Ni2Ge3 (P-3m1)

The starting structure is that of Ni2In3 (P-3m1), with In replaced by Ge.

How was it computed?
Structure relaxed by PBE in the program GPAW. Relaxed separately: the machine-learned potential SevenNet-l3i5.

Computing times, on virtual CPUs of a shared server
Method | k-points | One run
PBE (GPAW) | 10×10×7 | 5.5 min on 2 CPUs
SevenNet-l3i5 | n/a | under 1 s on 1 CPU
One run is the wall time to compute the 5-atom cell from scratch, at fixed geometry with those k-points, plus any analysis of its bands, orbitals and charges, which differs between methods.

The density of states is a broadened average over interpolated bands, and can be 20% or more from the value at the Fermi level itself. The properties listed below are for a state with no moment on Ni.

Where are the atoms?
The crystal is trigonal (P-3m1). Its primitive cell in extended XYZ format, in Å:
5
Lattice="4.0169 0 0 -2.0085 3.4788 0 0 0 5.3954" pbc="T T T"
Ni 2.008 1.16 4.445
Ni 0 2.319 0.951
Ge 2.008 1.16 1.897
Ge 0 2.319 3.498
Ge 0 0 0

What is known of its stability?
At 0 K, PBE finds almost no stiffness against one strain.

What does the calculation predict?
Property | PBE | SevenNet-l3i5
Formation energy (eV/atom) | −0.080 | −0.133
Volume per atom (Å³) | 15.08 | 14.67
Density of states at E_F (states/eV per atom) | 0.55 | n/a
Highest phonon at Γ (cm⁻¹) | 190 | 213

It has no band gap in PBE.